Relaxed structures: YNb3Fe8

One point defect at a time was put into YNb3Fe8: Nb-on-Fe antisite (next to 6 Fe, 4 Nb and 2 Y); Nb vacancy (next to 12 Fe and 4 Nb); Nb vacancy (next to 12 Fe, 1 Nb and 3 Y). The perfect cell has 36 atoms. Its lattice was held, and the atoms relaxed.

YNb3Fe8 (P3m1), spin-polarized, relaxed in r2SCAN:
{"group": "P3m1", "cell": {"a": 4.964, "c": 8.127}, "sites": [["Fe", "1b", "1/3", "2/3", 0.0642], ["Fe", "1b", "1/3", "2/3", 0.5648], ["Fe", "3d", 0.1658, 0.3316, 0.3194], ["Fe", "3d", 0.5012, 0.0023, 0.8083], ["Nb", "1a", 0, 0, 0.6109], ["Nb", "1c", "2/3", "1/3", 0.137], ["Nb", "1c", "2/3", "1/3", 0.5071], ["Y", "1a", 0, 0, 0.0007]]}

YNb3Fe8 (P3m1), spin-polarized, relaxed in PBEsol (doubtful):
{"group": "P3m1", "cell": {"a": 4.778, "c": 7.937}, "sites": [["Fe", "1b", "1/3", "2/3", 0.4383], ["Fe", "1b", "1/3", "2/3", 0.9359], ["Fe", "3d", 0.1661, 0.3322, 0.6802], ["Fe", "3d", 0.5026, 0.0051, 0.1947], ["Nb", "1a", 0, 0, 0.3816], ["Nb", "1c", "2/3", "1/3", 0.4961], ["Nb", "1c", "2/3", "1/3", 0.8543], ["Y", "1a", 0, 0, 0.0013]]}

A neutral Nb-on-Fe antisite (next to 6 Fe, 4 Nb and 2 Y) in YNb3Fe8 (P3m1), 36-atom cell, spin-polarized, relaxed in r2SCAN:
36
Lattice="0 0 8.127 0 8.5971 0 -7.4453 -4.2986 0" pbc="T T T"
Nb -6.247 -2.125 1.617
Fe -2.49 -0.012 1.557
Fe -3.743 2.147 1.557
Fe -6.198 2.162 1.557
Fe -1.304 2.159 1.563
Fe -4.932 4.253 1.558
Fe -0.04 4.349 1.563
Fe -3.668 6.443 1.558
Fe -1.249 6.467 1.557
Nb -2.466 4.29 3.145
Nb -4.951 0.039 3.164
Nb -0.028 8.567 3.164
Fe -2.485 1.431 3.541
Fe 0 5.735 3.541
Fe -4.905 5.697 3.584
Nb -2.495 -1.432 4.008
Nb -4.971 2.876 4.008
Nb -0.008 2.87 4.091
Fe -4.954 -1.42 5.529
Fe -6.185 0.728 5.527
Fe -3.717 0.713 5.536
Fe -1.241 0.694 5.527
Fe -7.439 2.862 5.536
Fe -2.494 2.871 5.528
Fe -6.211 5 5.529
Fe -3.702 5.003 5.542
Fe -1.252 5.023 5.528
Nb -7.437 -1.438 6.948
Nb -4.959 2.884 7.011
Nb -2.495 7.151 7.011
Fe -2.479 1.434 7.598
Fe -4.948 5.722 7.571
Fe 0 5.728 7.598
Y -4.946 0.037 8.087
Y -2.468 4.29 8.114
Y -0.023 8.563 8.087

A neutral Nb-on-Fe antisite (next to 6 Fe, 4 Nb and 2 Y) in YNb3Fe8 (P3m1), 36-atom cell, spin-polarized, relaxed in PBEsol:
36
Lattice="0 0 7.9368 0 8.2749 0 -7.1663 -4.1374 0" pbc="T T T"
Y -2.37 4.127 0.012
Nb -6.011 -2.046 1.51
Fe -1.245 2.056 1.539
Fe -4.756 4.067 1.525
Fe -0.014 4.188 1.539
Fe -3.511 6.223 1.525
Fe -2.389 -0.023 1.563
Fe -5.952 2.08 1.563
Fe -3.599 2.074 1.557
Fe -1.207 6.217 1.557
Nb -4.763 0.077 3.049
Nb -2.378 4.131 3.029
Nb -0.059 8.223 3.049
Fe -7.164 1.365 3.493
Fe -2.376 1.384 3.493
Fe -4.722 5.485 3.514
Nb -2.418 -1.393 3.952
Nb -4.781 2.791 3.952
Nb -0.021 2.771 3.991
Fe -5.986 -3.44 5.386
Fe -4.792 -1.371 5.386
Fe -5.967 0.697 5.403
Fe -3.583 0.678 5.401
Fe -1.198 0.682 5.403
Fe -7.156 2.764 5.401
Fe -2.409 2.761 5.405
Fe -3.566 4.817 5.404
Fe -1.207 4.843 5.405
Nb -7.163 -1.381 6.76
Nb -4.76 2.793 6.785
Nb -2.41 6.863 6.785
Fe -7.162 1.354 7.426
Fe -2.365 1.388 7.426
Fe -4.768 5.511 7.369
Y -4.729 0.071 7.902
Y -0.037 8.198 7.902

A neutral Nb vacancy (next to 12 Fe and 4 Nb) in YNb3Fe8 (P3m1), 36-atom cell, spin-polarized, relaxed in r2SCAN:
{"group": "P31m", "cell": {"a": 8.597, "c": 8.127}, "sites": [["Fe", "3c", 0, 0.4969, 0.3189], ["Fe", "3c", 0, 0.6611, 0.0652], ["Fe", "3c", 0, 0.6634, 0.5636], ["Fe", "3c", 0, 0.8332, 0.8013], ["Fe", "6d", 0.1663, 0.8313, 0.3213], ["Fe", "6d", 0.1663, 0.6621, 0.8075], ["Nb", "1a", 0, 0, 0.1764], ["Nb", "2b", "1/3", "2/3", 0.1335], ["Nb", "2b", "1/3", "2/3", 0.5045], ["Nb", "3c", 0, 0.3179, 0.6085], ["Y", "3c", 0, 0.3254, 0.0005]]}

A neutral Nb vacancy (next to 12 Fe and 4 Nb) in YNb3Fe8 (P3m1), 36-atom cell, spin-polarized, relaxed in PBEsol:
{"group": "P31m", "cell": {"a": 8.275, "c": 7.937}, "sites": [["Fe", "3c", 0, 0.165, 0.2022], ["Fe", "3c", 0, 0.3397, 0.9352], ["Fe", "3c", 0, 0.3476, 0.4406], ["Fe", "3c", 0, 0.5041, 0.6853], ["Fe", "6d", 0.1664, 0.505, 0.1943], ["Fe", "6d", 0.1678, 0.3387, 0.6772], ["Nb", "1a", 0, 0, 0.8032], ["Nb", "2b", "1/3", "2/3", 0.4899], ["Nb", "2b", "1/3", "2/3", 0.8604], ["Nb", "3c", 0, 0.6966, 0.39], ["Y", "3c", 0, 0.6806, 0.0028]]}

A neutral Nb vacancy (next to 12 Fe, 1 Nb and 3 Y) in YNb3Fe8 (P3m1), 36-atom cell, spin-polarized, relaxed in r2SCAN:
{"group": "P31m", "cell": {"a": 8.597, "c": 8.127}, "sites": [["Fe", "3c", 0, 0.4871, 0.3217], ["Fe", "3c", 0, 0.634, 0.0671], ["Fe", "3c", 0, 0.657, 0.5629], ["Fe", "3c", 0, 0.8325, 0.7785], ["Fe", "6d", 0.1623, 0.8233, 0.3254], ["Fe", "6d", 0.1654, 0.6585, 0.8119], ["Nb", "1a", 0, 0, 0.462], ["Nb", "2b", "1/3", "2/3", 0.1308], ["Nb", "2b", "1/3", "2/3", 0.5094], ["Nb", "3c", 0, 0.3306, 0.6189], ["Y", "3c", 0, 0.2814, 0.0148]]}

A neutral Nb vacancy (next to 12 Fe, 1 Nb and 3 Y) in YNb3Fe8 (P3m1), 36-atom cell, spin-polarized, relaxed in PBEsol:
{"group": "P31m", "cell": {"a": 8.275, "c": 7.937}, "sites": [["Fe", "3c", 0, 0.165, 0.2266], ["Fe", "3c", 0, 0.3448, 0.4385], ["Fe", "3c", 0, 0.3741, 0.933], ["Fe", "3c", 0, 0.5094, 0.6815], ["Fe", "6d", 0.1645, 0.5074, 0.1877], ["Fe", "6d", 0.1674, 0.3426, 0.6717], ["Nb", "1a", 0, 0, 0.5448], ["Nb", "2b", "1/3", "2/3", 0.4984], ["Nb", "2b", "1/3", "2/3", 0.8768], ["Nb", "3c", 0, 0.6713, 0.3708], ["Y", "3c", 0, 0.7308, 0.9801]]}
